Relaxed structures: LiS8

In LiS8 at 1.5 GPa, every Li atom was replaced by Na or K. Each began in the structure of LiS8, and the atoms and the lattice relaxed at 1.5 GPa within its symmetry.

NaS8 (Cm), at 1.5 GPa, relaxed in r2SCAN (VASP):
{"group": "Cm", "cell": {"a": 9.254, "b": 8.733, "c": 6.698, "beta": 129.93}, "sites": [["Na", "2a", 0.4238, 0.5, 0.9552], ["S", "2a", 0.0148, 0.5, 0.6563], ["S", "2a", 0.0445, 0, 0.6646], ["S", "2a", 0.345, 0.5, 0.2984], ["S", "2a", 0.366, 0, 0.292], ["S", "4b", 0.1551, 0.2453, 0.2952], ["S", "4b", 0.3209, 0.219, 0.6609]]}

NaS8 (Cm), at 1.5 GPa, relaxed in PBEsol (VASP):
{"group": "Cm", "cell": {"a": 9.1, "b": 8.586, "c": 6.681, "beta": 130.68}, "sites": [["Na", "2a", 0.0747, 0, 0.0498], ["S", "2a", 0.141, 0.5, 0.7118], ["S", "2a", 0.1494, 0, 0.7025], ["S", "2a", 0.4413, 0.5, 0.3299], ["S", "2a", 0.4868, 0, 0.3412], ["S", "4b", 0.1782, 0.2793, 0.3358], ["S", "4b", 0.3522, 0.2489, 0.7072]]}

KS8 (C2/m), at 1.5 GPa, relaxed in r2SCAN (VASP):
{"group": "C2/m", "cell": {"a": 10.035, "b": 9.676, "c": 5.235, "beta": 119.52}, "sites": [["K", "2c", 0, 0, 0.5], ["S", "4i", 0.1614, 0.5, 0.9967], ["S", "4i", 0.2352, 0, 0.2255], ["S", "8j", 0.0505, 0.3103, 0.3865]]}

KS8 (started in C2/m), at 1.5 GPa, relaxed in PBEsol (VASP):
{"group": "Cm", "cell": {"a": 9.88, "b": 9.558, "c": 5.066, "beta": 118.93}, "sites": [["K", "2a", 0.2075, 0, 0.946], ["S", "2a", 0.0507, 0.5, 0.4418], ["S", "2a", 0.3643, 0.5, 0.4501], ["S", "2a", 0.4459, 0, 0.6748], ["S", "2a", 0.4691, 0.5, 0.2172], ["S", "4b", 0.1546, 0.31, 0.0622], ["S", "4b", 0.2604, 0.31, 0.8295]]}
